Relaxed structures: C28H24N2O4S4

Hydrostatic pressure was applied to C28H24N2O4S4. The atoms and the lattice relaxed at each pressure.

C28H24N2O4S4 (P-1), relaxed in rVV10 (our DFT code):
{"group": "P-1", "cell": {"a": 4.725, "b": 10.936, "c": 12.617, "alpha": 73.11, "beta": 84.94, "gamma": 87.8}, "sites": [["C", "2i", 0.0495, 0.5142, 0.2997], ["C", "2i", 0.0539, 0.4297, 0.2367], ["C", "2i", 0.0866, 0.9436, 0.5069], ["C", "2i", 0.1184, 0.862, 0.44], ["C", "2i", 0.1403, 0.3767, 0.7454], ["C", "2i", 0.1488, 0.5215, 0.8505], ["C", "2i", 0.2334, 0.323, 0.272], ["C", "2i", 0.2862, 0.2104, 0.999], ["C", "2i", 0.3156, 0.7625, 0.4762], ["C", "2i", 0.3302, 0.0152, 0.1669], ["C", "2i", 0.3666, 0.3259, 0.3658], ["C", "2i", 0.4339, 0.7634, 0.5732], ["C", "2i", 0.4453, 0.3172, 0.9094], ["C", "2i", 0.4876, 0.1217, 0.0769], ["H", "2i", 0.001, 0.8729, 0.3673], ["H", "2i", 0.1277, 0.2544, 0.0466], ["H", "2i", 0.1672, 0.1542, 0.9583], ["H", "2i", 0.1837, 0.0548, 0.2217], ["H", "2i", 0.2002, 0.9591, 0.1301], ["H", "2i", 0.2683, 0.2472, 0.2324], ["H", "2i", 0.3542, 0.9207, 0.972], ["H", "2i", 0.3776, 0.6933, 0.4313], ["H", "2i", 0.3896, 0.8213, 0.8845], ["H", "2i", 0.4049, 0.7238, 0.1433], ["H", "2i", 0.4372, 0.6245, 0.0522], ["H", "2i", 0.4773, 0.9487, 0.2189], ["N", "2i", 0.2527, 0.4039, 0.8367], ["O", "2i", 0.1991, 0.2806, 0.7157], ["O", "2i", 0.2221, 0.5717, 0.9185], ["S", "2i", 0.2632, 0.4629, 0.4076], ["S", "2i", 0.3001, 0.8927, 0.6185]]}

C28H24N2O4S4 (P-1), at 0.5 GPa, relaxed in r2SCAN+D3(BJ) (our DFT code):
{"group": "P-1", "cell": {"a": 4.656, "b": 10.873, "c": 12.505, "alpha": 72.74, "beta": 84.82, "gamma": 88.12}, "sites": [["C", "2i", 0.0503, 0.5143, 0.2993], ["C", "2i", 0.053, 0.4307, 0.2356], ["C", "2i", 0.0861, 0.9433, 0.5072], ["C", "2i", 0.1157, 0.862, 0.4403], ["C", "2i", 0.1391, 0.3758, 0.746], ["C", "2i", 0.1523, 0.5192, 0.8514], ["C", "2i", 0.2328, 0.3238, 0.2706], ["C", "2i", 0.2854, 0.2075, 0.9989], ["C", "2i", 0.3132, 0.7624, 0.4768], ["C", "2i", 0.3282, 0.013, 0.1684], ["C", "2i", 0.367, 0.3261, 0.3648], ["C", "2i", 0.4329, 0.7636, 0.5739], ["C", "2i", 0.447, 0.3149, 0.909], ["C", "2i", 0.4879, 0.1193, 0.0771], ["H", "2i", 0.003, 0.1265, 0.6324], ["H", "2i", 0.1253, 0.2509, 0.0466], ["H", "2i", 0.1661, 0.1513, 0.9582], ["H", "2i", 0.1828, 0.053, 0.2233], ["H", "2i", 0.1949, 0.9569, 0.1327], ["H", "2i", 0.2676, 0.2483, 0.2309], ["H", "2i", 0.3536, 0.923, 0.9718], ["H", "2i", 0.3748, 0.693, 0.4324], ["H", "2i", 0.3877, 0.8231, 0.8851], ["H", "2i", 0.4035, 0.7256, 0.1444], ["H", "2i", 0.4329, 0.6276, 0.0526], ["H", "2i", 0.4759, 0.9466, 0.2206], ["N", "2i", 0.2535, 0.4021, 0.837], ["O", "2i", 0.1952, 0.2803, 0.7163], ["O", "2i", 0.2291, 0.5681, 0.9191], ["S", "2i", 0.2651, 0.4619, 0.4067], ["S", "2i", 0.3006, 0.8923, 0.6185]]}

C28H24N2O4S4 (P-1), at 0.5 GPa, relaxed in rVV10 (VASP):
{"group": "P-1", "cell": {"a": 4.642, "b": 10.774, "c": 12.493, "alpha": 73.55, "beta": 84.26, "gamma": 88.58}, "sites": [["C", "2i", 0.0515, 0.5171, 0.2983], ["C", "2i", 0.0548, 0.4311, 0.2343], ["C", "2i", 0.0872, 0.9432, 0.5073], ["C", "2i", 0.1218, 0.8601, 0.4397], ["C", "2i", 0.1367, 0.3729, 0.747], ["C", "2i", 0.149, 0.5202, 0.8528], ["C", "2i", 0.2329, 0.323, 0.2694], ["C", "2i", 0.284, 0.2056, 0.0011], ["C", "2i", 0.321, 0.7609, 0.4763], ["C", "2i", 0.3296, 0.0095, 0.1697], ["C", "2i", 0.3657, 0.3264, 0.3641], ["C", "2i", 0.4361, 0.7634, 0.5745], ["C", "2i", 0.4461, 0.3144, 0.9103], ["C", "2i", 0.4894, 0.1182, 0.0784], ["H", "2i", 0.0051, 0.8697, 0.3666], ["H", "2i", 0.1216, 0.2492, 0.0499], ["H", "2i", 0.1637, 0.1472, 0.9606], ["H", "2i", 0.1808, 0.049, 0.226], ["H", "2i", 0.1965, 0.9514, 0.1335], ["H", "2i", 0.2672, 0.2461, 0.2292], ["H", "2i", 0.3483, 0.9236, 0.9718], ["H", "2i", 0.3868, 0.8224, 0.8833], ["H", "2i", 0.3883, 0.6914, 0.4306], ["H", "2i", 0.4021, 0.7266, 0.144], ["H", "2i", 0.4336, 0.626, 0.0513], ["H", "2i", 0.4796, 0.9435, 0.2209], ["N", "2i", 0.2504, 0.4009, 0.8388], ["O", "2i", 0.1943, 0.2746, 0.717], ["O", "2i", 0.2265, 0.5728, 0.9205], ["S", "2i", 0.2639, 0.465, 0.4068], ["S", "2i", 0.2984, 0.894, 0.6201]]}

C28H24N2O4S4 (P-1), at 0.5 GPa, relaxed in HSE06+D3(BJ) (our DFT code):
{"group": "P-1", "cell": {"a": 4.682, "b": 10.847, "c": 12.588, "alpha": 72.94, "beta": 85.26, "gamma": 87.8}, "sites": [["C", "2i", 0.0475, 0.5137, 0.2996], ["C", "2i", 0.0501, 0.4296, 0.2373], ["C", "2i", 0.0876, 0.9432, 0.5069], ["C", "2i", 0.1172, 0.8623, 0.4404], ["C", "2i", 0.141, 0.3757, 0.747], ["C", "2i", 0.1525, 0.5199, 0.8503], ["C", "2i", 0.2299, 0.3221, 0.2731], ["C", "2i", 0.2834, 0.2094, 0.9988], ["C", "2i", 0.3159, 0.7624, 0.4769], ["C", "2i", 0.3258, 0.0154, 0.1669], ["C", "2i", 0.3631, 0.3257, 0.366], ["C", "2i", 0.4348, 0.7641, 0.5728], ["C", "2i", 0.443, 0.3153, 0.9099], ["C", "2i", 0.4834, 0.1208, 0.0772], ["H", "2i", 0.0018, 0.1265, 0.6318], ["H", "2i", 0.1246, 0.2539, 0.0453], ["H", "2i", 0.1642, 0.1531, 0.9585], ["H", "2i", 0.1809, 0.0556, 0.2212], ["H", "2i", 0.1938, 0.9592, 0.1311], ["H", "2i", 0.2645, 0.246, 0.2341], ["H", "2i", 0.359, 0.9225, 0.9706], ["H", "2i", 0.3767, 0.6927, 0.4328], ["H", "2i", 0.3927, 0.8219, 0.8849], ["H", "2i", 0.4074, 0.7264, 0.1416], ["H", "2i", 0.4378, 0.627, 0.0517], ["H", "2i", 0.4732, 0.9487, 0.219], ["N", "2i", 0.2523, 0.4023, 0.8372], ["O", "2i", 0.1965, 0.2802, 0.718], ["O", "2i", 0.2266, 0.569, 0.9175], ["S", "2i", 0.2618, 0.462, 0.4063], ["S", "2i", 0.3023, 0.8927, 0.6167]]}

C28H24N2O4S4 (P-1), at 1 GPa, relaxed in rVV10 (VASP) (doubtful: two programs disagree under rVV10):
{"group": "P-1", "cell": {"a": 4.596, "b": 10.698, "c": 12.41, "alpha": 73.83, "beta": 83.91, "gamma": 88.9}, "sites": [["C", "2i", 0.0518, 0.5183, 0.2975], ["C", "2i", 0.0545, 0.4318, 0.2328], ["C", "2i", 0.0872, 0.943, 0.5078], ["C", "2i", 0.1225, 0.8586, 0.4401], ["C", "2i", 0.1356, 0.3709, 0.7477], ["C", "2i", 0.1504, 0.5195, 0.8542], ["C", "2i", 0.2324, 0.3232, 0.2674], ["C", "2i", 0.2832, 0.2028, 0.0022], ["C", "2i", 0.3225, 0.7596, 0.4771], ["C", "2i", 0.3284, 0.0066, 0.1715], ["C", "2i", 0.3653, 0.3267, 0.3626], ["C", "2i", 0.4367, 0.7633, 0.5757], ["C", "2i", 0.4475, 0.3124, 0.9107], ["C", "2i", 0.4903, 0.1159, 0.0793], ["H", "2i", 0.0054, 0.8672, 0.3669], ["H", "2i", 0.1188, 0.2463, 0.0518], ["H", "2i", 0.1616, 0.1434, 0.9619], ["H", "2i", 0.1787, 0.0463, 0.2287], ["H", "2i", 0.1927, 0.9477, 0.1358], ["H", "2i", 0.2669, 0.2459, 0.2266], ["H", "2i", 0.3455, 0.9256, 0.9717], ["H", "2i", 0.3845, 0.8236, 0.8826], ["H", "2i", 0.3915, 0.6892, 0.4315], ["H", "2i", 0.4003, 0.7286, 0.1446], ["H", "2i", 0.43, 0.6274, 0.0509], ["H", "2i", 0.4798, 0.9406, 0.2223], ["N", "2i", 0.2502, 0.3992, 0.84], ["O", "2i", 0.1929, 0.2718, 0.7175], ["O", "2i", 0.2303, 0.5731, 0.9218], ["S", "2i", 0.2639, 0.4659, 0.4063], ["S", "2i", 0.2978, 0.8949, 0.6212]]}

C28H24N2O4S4 (P-1), at 1.5 GPa, relaxed in r2SCAN+D3(BJ) (our DFT code) (doubtful: two programs disagree under rVV10):
{"group": "P-1", "cell": {"a": 4.561, "b": 10.711, "c": 12.319, "alpha": 73.26, "beta": 84.08, "gamma": 88.94}, "sites": [["C", "2i", 0.0501, 0.5167, 0.2988], ["C", "2i", 0.0523, 0.4322, 0.2333], ["C", "2i", 0.086, 0.9428, 0.5079], ["C", "2i", 0.1167, 0.8594, 0.4404], ["C", "2i", 0.1383, 0.3725, 0.7463], ["C", "2i", 0.1551, 0.5178, 0.8537], ["C", "2i", 0.232, 0.3242, 0.2673], ["C", "2i", 0.2841, 0.2028, 0.0007], ["C", "2i", 0.3159, 0.76, 0.4774], ["C", "2i", 0.3252, 0.0077, 0.1717], ["C", "2i", 0.3661, 0.3266, 0.3629], ["C", "2i", 0.4342, 0.7634, 0.5755], ["C", "2i", 0.4507, 0.3117, 0.9091], ["C", "2i", 0.4898, 0.1154, 0.0785], ["H", "2i", 0.003, 0.1308, 0.6326], ["H", "2i", 0.1204, 0.246, 0.05], ["H", "2i", 0.1617, 0.1447, 0.9601], ["H", "2i", 0.1788, 0.0483, 0.2285], ["H", "2i", 0.1859, 0.9503, 0.1366], ["H", "2i", 0.2675, 0.2483, 0.2261], ["H", "2i", 0.3483, 0.9267, 0.9721], ["H", "2i", 0.3804, 0.6894, 0.4325], ["H", "2i", 0.3826, 0.825, 0.8839], ["H", "2i", 0.399, 0.7289, 0.1465], ["H", "2i", 0.4244, 0.6298, 0.0525], ["H", "2i", 0.4749, 0.9411, 0.2231], ["N", "2i", 0.2544, 0.3993, 0.8383], ["O", "2i", 0.193, 0.2755, 0.716], ["O", "2i", 0.2358, 0.5686, 0.9216], ["S", "2i", 0.2646, 0.4633, 0.4071], ["S", "2i", 0.2997, 0.8939, 0.6206]]}

C28H24N2O4S4 (P-1), at 2 GPa, relaxed in rVV10 (VASP) (doubtful: two programs disagree under rVV10):
{"group": "P-1", "cell": {"a": 4.523, "b": 10.581, "c": 12.291, "alpha": 74.14, "beta": 83.2, "gamma": 89.43}, "sites": [["C", "2i", 0.051, 0.5201, 0.2969], ["C", "2i", 0.0538, 0.4329, 0.2309], ["C", "2i", 0.0873, 0.9427, 0.5084], ["C", "2i", 0.1239, 0.8565, 0.4408], ["C", "2i", 0.1358, 0.3684, 0.7482], ["C", "2i", 0.1528, 0.5185, 0.8558], ["C", "2i", 0.2318, 0.3235, 0.2647], ["C", "2i", 0.2812, 0.199, 0.0038], ["C", "2i", 0.3254, 0.7577, 0.4782], ["C", "2i", 0.3255, 0.0024, 0.174], ["C", "2i", 0.3643, 0.3269, 0.3608], ["C", "2i", 0.4381, 0.7633, 0.5774], ["C", "2i", 0.4498, 0.3098, 0.911], ["C", "2i", 0.4913, 0.1128, 0.0803], ["H", "2i", 0.0062, 0.8635, 0.3675], ["H", "2i", 0.1135, 0.2424, 0.0546], ["H", "2i", 0.1576, 0.1382, 0.9637], ["H", "2i", 0.1751, 0.0427, 0.2325], ["H", "2i", 0.1847, 0.9427, 0.139], ["H", "2i", 0.2672, 0.246, 0.2226], ["H", "2i", 0.3415, 0.9287, 0.9718], ["H", "2i", 0.3811, 0.8252, 0.882], ["H", "2i", 0.3971, 0.6863, 0.4325], ["H", "2i", 0.3971, 0.7312, 0.1461], ["H", "2i", 0.424, 0.6292, 0.0509], ["H", "2i", 0.4784, 0.9362, 0.2241], ["N", "2i", 0.2509, 0.3971, 0.8412], ["O", "2i", 0.1927, 0.2681, 0.7176], ["O", "2i", 0.2357, 0.5736, 0.9232], ["S", "2i", 0.2629, 0.4668, 0.4061], ["S", "2i", 0.2969, 0.8965, 0.6228]]}

C28H24N2O4S4 (P-1), at 2 GPa, relaxed in HSE06+D3(BJ) (our DFT code):
{"group": "P-1", "cell": {"a": 4.53, "b": 10.61, "c": 12.317, "alpha": 73.64, "beta": 84.01, "gamma": 89.01}, "sites": [["C", "2i", 0.0466, 0.5175, 0.2985], ["C", "2i", 0.0482, 0.432, 0.2336], ["C", "2i", 0.0876, 0.9425, 0.5079], ["C", "2i", 0.1191, 0.8583, 0.4408], ["C", "2i", 0.141, 0.3706, 0.7476], ["C", "2i", 0.1576, 0.5179, 0.8538], ["C", "2i", 0.2279, 0.323, 0.268], ["C", "2i", 0.281, 0.2022, 0.002], ["C", "2i", 0.3205, 0.7588, 0.478], ["C", "2i", 0.3208, 0.0071, 0.1722], ["C", "2i", 0.3615, 0.3267, 0.3628], ["C", "2i", 0.4372, 0.7636, 0.5755], ["C", "2i", 0.4494, 0.3105, 0.9104], ["C", "2i", 0.4864, 0.1149, 0.0797], ["H", "2i", 0.0008, 0.133, 0.632], ["H", "2i", 0.1167, 0.2468, 0.0508], ["H", "2i", 0.1572, 0.1431, 0.9619], ["H", "2i", 0.1739, 0.048, 0.2292], ["H", "2i", 0.1799, 0.9492, 0.1371], ["H", "2i", 0.2633, 0.2461, 0.2268], ["H", "2i", 0.3504, 0.9282, 0.9706], ["H", "2i", 0.3851, 0.825, 0.8828], ["H", "2i", 0.3865, 0.6872, 0.4334], ["H", "2i", 0.3992, 0.7316, 0.1444], ["H", "2i", 0.4244, 0.6301, 0.0515], ["H", "2i", 0.4713, 0.94, 0.2231], ["N", "2i", 0.2551, 0.3981, 0.8393], ["O", "2i", 0.1945, 0.2726, 0.7179], ["O", "2i", 0.2369, 0.5694, 0.9213], ["S", "2i", 0.261, 0.4645, 0.4063], ["S", "2i", 0.3007, 0.895, 0.6199]]}
